Computed properties of Na2CdZn3AlGaSe8 (P1)

Na2CdZn3AlGaSe8 was modelled from Ag2CdZn3Ga2S8 (P1) by replacing 50% of the Ga by Al in an ordered pattern, then replacing Ag by Na, then replacing S by Se.

The geometry is from PBEsol (our DFT code, 420 eV cutoff). Values from the hybrid HSE06 (our DFT code) and the machine-learned potential MACE-MPA-0 follow a separate relaxation.

Computing times, on virtual CPUs of a shared AMD EPYC server
Method | k-points | One run
PBEsol (our DFT code) | 4×4×3 | 2.2 min on 1 CPU
r2SCAN (our DFT code) | 4×4×3 | 62 s on 2 CPUs
HSE06 (our DFT code) | 3×3×2 | 2.3 min on 2 CPUs
HSE06 (VASP) | 2×2×2 | not given
MACE-MPA-0 | n/a | under 1 s on 1 CPU
One run is the wall time to compute the 16-atom cell from scratch, at fixed geometry with those k-points, plus any analysis of its bands, orbitals and charges, which differs between methods. Semilocal runs correct the energies, forces and stresses of HSE06 (our DFT code) for a coarse k-mesh, and a single run's time leaves them out.

The HSE06 k-mesh is coarse, which can put its gap about 0.05 eV off.

The crystal is triclinic (P1). Its primitive cell in extended XYZ format, in Å:
16
Lattice="6.7391 0.0341 0.0026 0.0269 7.0255 0.0061 0.0003 -0.0218 8.5046" pbc="T T T"
Se 2.382 6.624 4.278
Se 2.425 3.562 6.611
Se 2.613 3.555 1.973
Se 2.785 0.104 0.002
Se 5.746 2.627 8.434
Se 5.796 5.996 2.307
Se 5.789 5.761 6.213
Se 6.09 2.225 4.408
Zn 3.358 5.878 2.115
Zn 3.341 5.82 6.42
Zn 6.725 3.521 6.392
Al 3.363 2.44 8.498
Ga 6.713 6.906 4.32
Na 6.731 0.031 8.448
Na 3.272 2.238 4.325
Cd 6.723 3.546 2.207

At 0 K, PBEsol finds no imaginary vibration at the zone centre.

Property | PBEsol | HSE06 | MACE-MPA-0
Band gap (eV) | 1.44 | 2.49 | n/a
Formation energy (eV/atom) | −0.747 | −0.941 | −0.810
Volume per atom (Å³) | 25.17 | 25.79 | 26.38
Mean static permittivity | 9.4 | n/a | n/a
Bulk modulus (GPa) | 47 | n/a | 41
Harmonic-mean electron mass (m_e) | 0.140 | 0.172 | n/a

In PBEsol the gap is direct; the valence edge is mainly Se p. SCAN+rVV10 in the program VASP has no result, as its relaxation didn't settle in 14 steps. The hybrid DD-r2SCANH in the program VASP has no result, as it needs a permittivity, and no sound one was reached.